Relaxed structures: ZrAgZn2

In ZrAgZn2, one Zr atom in 8 was replaced by Na or W. All runs used one cell of 32 atoms, in which the atoms and the lattice relaxed.

Na substituting for Zr in ZrAgZn2 (P4/mmm), 1 in 8, relaxed in r2SCAN:
{"group": "I4/mmm", "cell": {"a": 8.937, "c": 13.585}, "sites": [["Ag", "4d", 0, 0.5, 0.25], ["Ag", "4e", 0, 0, 0.2424], ["Ag", "8f", 0.25, 0.25, 0.25], ["Na", "2a", 0, 0, 0], ["Zn", "16n", 0, 0.2459, 0.3633], ["Zn", "16n", 0, 0.2558, 0.1363], ["Zr", "2b", 0, 0, 0.5], ["Zr", "4c", 0, 0.5, 0], ["Zr", "8h", 0.2494, 0.2494, 0.5]]}

Na substituting for Zr in ZrAgZn2 (P4/mmm), 1 in 8, relaxed in PBEsol:
{"group": "I4/mmm", "cell": {"a": 8.865, "c": 13.46}, "sites": [["Ag", "4d", 0, 0.5, 0.25], ["Ag", "4e", 0, 0, 0.2441], ["Ag", "8f", 0.25, 0.25, 0.25], ["Na", "2a", 0, 0, 0], ["Zn", "16n", 0, 0.2467, 0.3634], ["Zn", "16n", 0, 0.2549, 0.1359], ["Zr", "2b", 0, 0, 0.5], ["Zr", "4c", 0, 0.5, 0], ["Zr", "8h", 0.2489, 0.2489, 0.5]]}

W substituting for Zr in ZrAgZn2 (P4/mmm), 1 in 8, relaxed in r2SCAN:
{"group": "I4/mmm", "cell": {"a": 8.582, "c": 14.456}, "sites": [["Ag", "4d", 0, 0.5, 0.25], ["Ag", "4e", 0, 0, 0.2561], ["Ag", "8f", 0.25, 0.25, 0.25], ["W", "2a", 0, 0, 0], ["Zn", "16n", 0, 0.2401, 0.1341], ["Zn", "16n", 0, 0.2515, 0.3671], ["Zr", "2b", 0, 0, 0.5], ["Zr", "4c", 0, 0.5, 0], ["Zr", "8h", 0.2422, 0.2422, 0]]}

W substituting for Zr in ZrAgZn2 (P4/mmm), 1 in 8, relaxed in PBEsol:
{"group": "I4/mmm", "cell": {"a": 8.507, "c": 14.343}, "sites": [["Ag", "4d", 0, 0.5, 0.25], ["Ag", "4e", 0, 0, 0.2563], ["Ag", "8f", 0.25, 0.25, 0.25], ["W", "2a", 0, 0, 0], ["Zn", "16n", 0, 0.2406, 0.134], ["Zn", "16n", 0, 0.2517, 0.3672], ["Zr", "2b", 0, 0, 0.5], ["Zr", "4c", 0, 0.5, 0], ["Zr", "8h", 0.2427, 0.2427, 0]]}
